Relaxed structures: ZnCdSe4

Shear strain was applied to ZnCdSe4 between [001] and [010]. The strain is the decrease of the right angle between them, in hundredths of a radian. Only the atoms relaxed in the strained cells.

ZnCdSe4 (P21/c), relaxed in HSE06 (VASP):
{"group": "P2_1/c", "cell": {"a": 6.48, "b": 6.503, "c": 6.5, "beta": 90.56}, "sites": [["Cd", "2a", 0, 0, 0], ["Se", "4e", 0.1187, 0.095, 0.5995], ["Se", "4e", 0.4092, 0.6129, 0.6092], ["Zn", "2d", 0.5, 0, 0.5]]}

ZnCdSe4 (P21/c), +2.25% shear strain between [001] and [010], relaxed in HSE06 (VASP):
{"group": "P-1", "cell": {"a": 6.48, "b": 6.5, "c": 6.504, "alpha": 88.71, "beta": 89.98, "gamma": 89.44}, "sites": [["Cd", "1a", 0, 0, 0], ["Cd", "1g", 0, 0.5, 0.5], ["Se", "2i", 0.1182, 0.8993, 0.5966], ["Se", "2i", 0.1193, 0.4016, 0.9066], ["Se", "2i", 0.4084, 0.3924, 0.3883], ["Se", "2i", 0.41, 0.8892, 0.114], ["Zn", "1e", 0.5, 0.5, 0], ["Zn", "1f", 0.5, 0, 0.5]]}

ZnCdSe4 (P21/c), +2.25% shear strain between [001] and [010], relaxed in PBEsol (VASP):
{"group": "P-1", "cell": {"a": 6.413, "b": 6.425, "c": 6.43, "alpha": 88.71, "beta": 89.98, "gamma": 88.97}, "sites": [["Cd", "1a", 0, 0, 0], ["Cd", "1g", 0, 0.5, 0.5], ["Se", "2i", 0.1229, 0.8966, 0.5971], ["Se", "2i", 0.1244, 0.399, 0.9065], ["Se", "2i", 0.4082, 0.3902, 0.3841], ["Se", "2i", 0.4104, 0.8865, 0.1182], ["Zn", "1e", 0.5, 0.5, 0], ["Zn", "1f", 0.5, 0, 0.5]]}

ZnCdSe4 (P21/c), +2.25% shear strain between [001] and [010], relaxed in r2SCAN (VASP):
{"group": "P-1", "cell": {"a": 6.476, "b": 6.494, "c": 6.5, "alpha": 88.71, "beta": 89.98, "gamma": 89.42}, "sites": [["Cd", "1a", 0, 0, 0], ["Cd", "1g", 0, 0.5, 0.5], ["Se", "2i", 0.12, 0.8989, 0.5964], ["Se", "2i", 0.1212, 0.4011, 0.9068], ["Se", "2i", 0.4085, 0.3913, 0.3868], ["Se", "2i", 0.4103, 0.8882, 0.1155], ["Zn", "1e", 0.5, 0.5, 0], ["Zn", "1f", 0.5, 0, 0.5]]}

ZnCdSe4 (P21/c), +4.5% shear strain between [001] and [010], relaxed in HSE06 (VASP):
{"group": "P-1", "cell": {"a": 6.48, "b": 6.502, "c": 6.505, "alpha": 87.42, "beta": 89.96, "gamma": 89.43}, "sites": [["Cd", "1a", 0, 0, 0], ["Cd", "1g", 0, 0.5, 0.5], ["Se", "2i", 0.1177, 0.898, 0.598], ["Se", "2i", 0.12, 0.4027, 0.9082], ["Se", "2i", 0.4075, 0.3939, 0.3896], ["Se", "2i", 0.4107, 0.8875, 0.1151], ["Zn", "1e", 0.5, 0.5, 0], ["Zn", "1f", 0.5, 0, 0.5]]}

ZnCdSe4 (P21/c), +4.5% shear strain between [001] and [010], relaxed in PBEsol (VASP):
{"group": "P-1", "cell": {"a": 6.413, "b": 6.427, "c": 6.431, "alpha": 87.42, "beta": 89.95, "gamma": 88.97}, "sites": [["Cd", "1a", 0, 0, 0], ["Cd", "1g", 0, 0.5, 0.5], ["Se", "2i", 0.1223, 0.8954, 0.5988], ["Se", "2i", 0.1253, 0.4001, 0.9083], ["Se", "2i", 0.407, 0.3919, 0.3853], ["Se", "2i", 0.4114, 0.8844, 0.1193], ["Zn", "1e", 0.5, 0.5, 0], ["Zn", "1f", 0.5, 0, 0.5]]}

ZnCdSe4 (P21/c), +4.5% shear strain between [001] and [010], relaxed in r2SCAN (VASP):
{"group": "P-1", "cell": {"a": 6.476, "b": 6.495, "c": 6.501, "alpha": 87.42, "beta": 89.96, "gamma": 89.42}, "sites": [["Cd", "1a", 0, 0, 0], ["Cd", "1g", 0, 0.5, 0.5], ["Se", "2i", 0.1195, 0.8977, 0.5979], ["Se", "2i", 0.122, 0.4022, 0.9085], ["Se", "2i", 0.4076, 0.3928, 0.388], ["Se", "2i", 0.411, 0.8864, 0.1166], ["Zn", "1e", 0.5, 0.5, 0], ["Zn", "1f", 0.5, 0, 0.5]]}

ZnCdSe4 (P21/c), +6.75% shear strain between [001] and [010], relaxed in HSE06 (VASP):
{"group": "P-1", "cell": {"a": 6.48, "b": 6.504, "c": 6.507, "alpha": 86.13, "beta": 89.95, "gamma": 89.43}, "sites": [["Cd", "1a", 0, 0, 0], ["Cd", "1g", 0, 0.5, 0.5], ["Se", "2i", 0.1174, 0.8968, 0.5994], ["Se", "2i", 0.1207, 0.4038, 0.9099], ["Se", "2i", 0.4066, 0.3953, 0.3909], ["Se", "2i", 0.4113, 0.8857, 0.1161], ["Zn", "1e", 0.5, 0.5, 0], ["Zn", "1f", 0.5, 0, 0.5]]}

ZnCdSe4 (P21/c), +6.75% shear strain between [001] and [010], relaxed in PBEsol (VASP):
{"group": "P-1", "cell": {"a": 6.413, "b": 6.429, "c": 6.433, "alpha": 86.13, "beta": 89.93, "gamma": 88.97}, "sites": [["Cd", "1a", 0, 0, 0], ["Cd", "1g", 0, 0.5, 0.5], ["Se", "2i", 0.1217, 0.8941, 0.6004], ["Se", "2i", 0.1262, 0.4011, 0.9101], ["Se", "2i", 0.4058, 0.3935, 0.3866], ["Se", "2i", 0.4124, 0.8823, 0.1202], ["Zn", "1e", 0.5, 0.5, 0], ["Zn", "1f", 0.5, 0, 0.5]]}

ZnCdSe4 (P21/c), +6.75% shear strain between [001] and [010], relaxed in r2SCAN (VASP):
{"group": "P-1", "cell": {"a": 6.476, "b": 6.498, "c": 6.503, "alpha": 86.13, "beta": 89.95, "gamma": 89.42}, "sites": [["Cd", "1a", 0, 0, 0], ["Cd", "1g", 0, 0.5, 0.5], ["Se", "2i", 0.1192, 0.8965, 0.5994], ["Se", "2i", 0.1227, 0.4032, 0.9102], ["Se", "2i", 0.4066, 0.3942, 0.3893], ["Se", "2i", 0.4117, 0.8846, 0.1175], ["Zn", "1e", 0.5, 0.5, 0], ["Zn", "1f", 0.5, 0, 0.5]]}
